Relaxed structures: Zn2SeTe

In Zn2SeTe, a fraction x of the Te atoms was replaced by S. Every composition used one cell of 16 atoms with 4 of these sites, and the atoms and the lattice relaxed.

Zn2SeTe (R3m), relaxed in HSE06 (VASP):
{"group": "R3m", "cell": {"a": 4.19, "c": 20.53}, "sites": [["Se", "3a", 0, 0, 0.6247], ["Te", "3a", 0, 0, 0.1256], ["Zn", "3a", 0, 0, 0.255], ["Zn", "3a", 0, 0, 0.7447]]}

Zn8Se4Te3S (R3m), relaxed in PBEsol (VASP):
{"group": "R3m", "cell": {"a": 8.167, "c": 19.995}, "sites": [["S", "3a", 0, 0, 0.3745], ["Se", "3a", 0, 0, 0.8766], ["Se", "9b", 0.0007, 0.5003, 0.8748], ["Te", "9b", 0.1674, 0.3347, 0.7082], ["Zn", "3a", 0, 0, 0.2525], ["Zn", "3a", 0, 0, 0.756], ["Zn", "9b", 0.0025, 0.5012, 0.2452], ["Zn", "9b", 0.1783, 0.3566, 0.0853]]}

Zn8Se4Te3S (R3m), relaxed in r2SCAN (VASP):
{"group": "R3m", "cell": {"a": 8.21, "c": 20.101}, "sites": [["S", "3a", 0, 0, 0.3747], ["Se", "3a", 0, 0, 0.8763], ["Se", "9b", 0.0005, 0.5002, 0.8748], ["Te", "9b", 0.1673, 0.3345, 0.7082], ["Zn", "3a", 0, 0, 0.2525], ["Zn", "3a", 0, 0, 0.7558], ["Zn", "9b", 0.0023, 0.5011, 0.2452], ["Zn", "9b", 0.178, 0.356, 0.0853]]}

Zn4Se2TeS (Pm), relaxed in HSE06 (VASP):
{"group": "Pm", "cell": {"a": 7.034, "b": 4.064, "c": 7.036, "beta": 109.38}, "sites": [["S", "1a", 0.6246, 0, 0.8736], ["Se", "1a", 0.1257, 0, 0.3771], ["Se", "1b", 0.1243, 0.5, 0.8743], ["Te", "1b", 0.6258, 0.5, 0.3762], ["Zn", "1a", 0.2594, 0, 0.7559], ["Zn", "1a", 0.7561, 0, 0.2285], ["Zn", "1b", 0.2359, 0.5, 0.2445], ["Zn", "1b", 0.7483, 0.5, 0.7699]]}

Zn4Se2TeS (Pm), relaxed in r2SCAN (VASP):
{"group": "Pm", "cell": {"a": 6.99, "b": 4.043, "c": 6.993, "beta": 109.37}, "sites": [["S", "1a", 0.6256, 0, 0.8732], ["Se", "1a", 0.1251, 0, 0.3777], ["Se", "1b", 0.125, 0.5, 0.8746], ["Te", "1b", 0.6248, 0.5, 0.3755], ["Zn", "1a", 0.2611, 0, 0.7571], ["Zn", "1a", 0.7552, 0, 0.2278], ["Zn", "1b", 0.2342, 0.5, 0.2449], ["Zn", "1b", 0.749, 0.5, 0.7693]]}

Zn8Se4TeS3 (R3m), relaxed in PBEsol (VASP):
{"group": "R3m", "cell": {"a": 7.906, "c": 19.372}, "sites": [["S", "9b", 0.0009, 0.5004, 0.3752], ["Se", "3a", 0, 0, 0.8747], ["Se", "9b", 0.1678, 0.3356, 0.208], ["Te", "3a", 0, 0, 0.3754], ["Zn", "3a", 0, 0, 0.2448], ["Zn", "3a", 0, 0, 0.7472], ["Zn", "9b", 0.0221, 0.511, 0.7488], ["Zn", "9b", 0.1675, 0.335, 0.5872]]}

Zn8Se4TeS3 (R3m), relaxed in r2SCAN (VASP):
{"group": "R3m", "cell": {"a": 7.947, "c": 19.471}, "sites": [["S", "9b", 0.0006, 0.5003, 0.8752], ["Se", "3a", 0, 0, 0.3748], ["Se", "9b", 0.1677, 0.3353, 0.7081], ["Te", "3a", 0, 0, 0.8753], ["Zn", "3a", 0, 0, 0.2472], ["Zn", "3a", 0, 0, 0.7448], ["Zn", "9b", 0.0216, 0.5108, 0.2489], ["Zn", "9b", 0.1674, 0.3348, 0.0871]]}

Zn2SeS (R3m), relaxed in HSE06 (VASP):
{"group": "R3m", "cell": {"a": 3.929, "c": 19.275}, "sites": [["S", "3a", 0, 0, 0.1246], ["Se", "3a", 0, 0, 0.6256], ["Zn", "3a", 0, 0, 0.2463], ["Zn", "3a", 0, 0, 0.7535]]}
